Magnetic moments of NaMoV5O15 (Cm)

The starting structure is Materials Project mp-1220962.

VASP relaxed the atoms and the lattice in PBE+U, with PBE PAW potentials (O, Na_pv, V_pv, Mo_pv), a 520 eV cutoff, Gaussian smearing of 0.05 eV, U = 3.25 eV on V d, U = 4.38 eV on Mo d and 6×6×3 k-points along the computed cell's own vectors. r2SCAN was run once at that geometry, with no U, from the same starting spins. The spins are collinear and spin–orbit coupling is left out, so no moment has an orbital part. An atom's moment is the part within a sphere round it, so the atoms' moments needn't add up to the cell's. In a test, such moments on V to Ni lay typically 0.2 to 0.4 μB from measured ordered moments. In a test, a search of spin orders like the one below ended with antiparallel spins for three in four known antiferromagnets, and with parallel ones for seven in eight ferromagnets.

Computing times, on virtual CPUs of a shared server
Method | k-points | Work | Runs | Total CPU time
PBE+U (VASP) | 6×6×3 | 1 cell of 22 atoms, relaxed | 4 | 3.2 h
r2SCAN (VASP) | 6×6×3 | 1 cell of 22 atoms, fixed geometry | 1 | 2.3 h
A total includes any relaxation, mostly from another method's geometry, and further runs for band edges, spin states, other properties or references, whose cells and meshes can differ.

The PBE+U formation energy is against the pure elements, each relaxed by the same method but with no U on V or Mo. It includes the fitted corrections of Wang et al. (2021) that the Materials Project uses: −0.687 eV for each O, −1.700 eV for each V and −3.202 eV for each Mo. In a test on known compounds, such values lay typically 0.05 eV per atom from measured enthalpies, and over 0.18 in one case of ten. It doesn't show whether the crystal is stable against other compounds.

The crystal is monoclinic, Cm (No. 8), with a = 15.997 Å, b = 3.737 Å, c = 10.286 Å, β = 109.7°. These and the sites are of the conventional cell, and the computed one has 22 atoms.

Element | Site | Position | Spin moment in PBE+U (μB) | Spin moment in r2SCAN (μB)
O | 2a | 0.7617, 0, 0.4268 | 0.00 | −0.01
O | 2a | 0.2430, 0, 0.5668 | −0.01 | 0.00
O | 2a | 0.7381, 0, 0.7716 | −0.06 | −0.07
O | 2a | 0.2632, 0, 0.2252 | 0.00 | −0.02
O | 2a | 0.8102, 0, 0.0528 | −0.01 | −0.02
O | 2a | 0.1830, 0, 0.9590 | 0.00 | 0.00
O | 2a | 0.5672, 0, 0.7715 | −0.10 | −0.12
O | 2a | 0.4302, 0, 0.2174 | 0.01 | −0.03
O | 2a | 0, 0, 0.0074 | −0.02 | −0.02
O | 2a | 0.8899, 0, 0.7250 | −0.11 | −0.11
O | 2a | 0.1121, 0, 0.2735 | 0.00 | 0.00
O | 2a | 0.6081, 0, 0.5273 | −0.02 | −0.04
O | 2a | 0.3975, 0, 0.4766 | 0.00 | −0.01
O | 2a | 0.3645, 0, 0.9328 | 0.01 | 0.00
O | 2a | 0.6329, 0, 0.0772 | 0.00 | 0.00
Na | 2a | 0.9987, 0, 0.6119 | 0.00 | 0.00
V | 2a | 0.7155, 0, 0.5866 | 0.15 | 0.27
V | 2a | 0.2896, 0, 0.4114 | 0.01 | 0.08
V | 2a | 0.6651, 0, 0.8958 | 1.02 | 0.91
V | 2a | 0.3348, 0, 0.0970 | 0.02 | 0.19
V | 2a | 0.8730, 0, 0.8748 | 1.01 | 0.82
Mo | 2a | 0.1127, 0, 0.1097 | 0.06 | 0.08

Net spin moment of the 22-atom cell: PBE+U gives 2.00 μB, r2SCAN gives 2.00 μB
Formation energy: PBE+U gives −2.294 eV/atom
Volume: PBE+U gives 13.16 Å³ per atom

In PBE+U the state given has parallel spins, and a gap at the computed k-points. Its spins started with sizes of 3 μB on V and 1 μB on Mo. The crystal was first relaxed from a start with parallel spins, and one other pattern of signs was then tried at that geometry. The first state is the one given. The other had antiparallel spins that cancel, and lay 2 meV per atom of V above it. So small a difference leaves the true order open. The relaxation kept the symmetry of the atoms and their starting spins. Any distortions of under 0.02 Å were then averaged out.